Relaxed structures: In2AlAsSb2

Biaxial strain was applied to In2AlAsSb2 in the (0001) plane. Positive strain is tensile. Indices refer to the conventional cell of the ordered crystal (P3m1). The atoms and the rest of the lattice relaxed, so that the only stress is the imposed one.

In2AlAsSb2 (P3m1), -1.6% biaxial strain in the (0001) plane, relaxed in PBEsol (VASP):
{"group": "P3m1", "cell": {"a": 4.343, "c": 10.983}, "sites": [["Al", "1b", "1/3", "2/3", 0.3208], ["As", "1a", 0, 0, 0.2613], ["In", "1a", 0, 0, 0.0207], ["In", "1c", "2/3", "1/3", 0.6649], ["Sb", "1b", "1/3", "2/3", 0.5633], ["Sb", "1c", "2/3", "1/3", 0.9189]]}

In2AlAsSb2 (P3m1), -0.8% biaxial strain in the (0001) plane, relaxed in PBEsol (VASP):
{"group": "P3m1", "cell": {"a": 4.378, "c": 10.929}, "sites": [["Al", "1b", "1/3", "2/3", 0.3205], ["As", "1a", 0, 0, 0.2618], ["In", "1a", 0, 0, 0.0198], ["In", "1c", "2/3", "1/3", 0.664], ["Sb", "1b", "1/3", "2/3", 0.5642], ["Sb", "1c", "2/3", "1/3", 0.9197]]}

In2AlAsSb2 (P3m1), +0.8% biaxial strain in the (0001) plane, relaxed in PBEsol (VASP):
{"group": "P3m1", "cell": {"a": 4.449, "c": 10.822}, "sites": [["Al", "1b", "1/3", "2/3", 0.3197], ["As", "1a", 0, 0, 0.2628], ["In", "1a", 0, 0, 0.018], ["In", "1c", "2/3", "1/3", 0.6624], ["Sb", "1b", "1/3", "2/3", 0.566], ["Sb", "1c", "2/3", "1/3", 0.9211]]}

In2AlAsSb2 (P3m1), +1.6% biaxial strain in the (0001) plane, relaxed in PBEsol (VASP):
{"group": "P3m1", "cell": {"a": 4.484, "c": 10.77}, "sites": [["Al", "1b", "1/3", "2/3", 0.3193], ["As", "1a", 0, 0, 0.2633], ["In", "1a", 0, 0, 0.0172], ["In", "1c", "2/3", "1/3", 0.6615], ["Sb", "1b", "1/3", "2/3", 0.5668], ["Sb", "1c", "2/3", "1/3", 0.9218]]}

In2AlAsSb2 (P3m1), +1.6% biaxial strain in the (0001) plane, other dimensions held, relaxed in PBEsol (VASP):
{"group": "P3m1", "cell": {"a": 4.484, "c": 10.875}, "sites": [["Al", "1b", "1/3", "2/3", 0.3201], ["As", "1a", 0, 0, 0.2624], ["In", "1a", 0, 0, 0.0175], ["In", "1c", "2/3", "1/3", 0.6621], ["Sb", "1b", "1/3", "2/3", 0.5665], ["Sb", "1c", "2/3", "1/3", 0.9213]]}
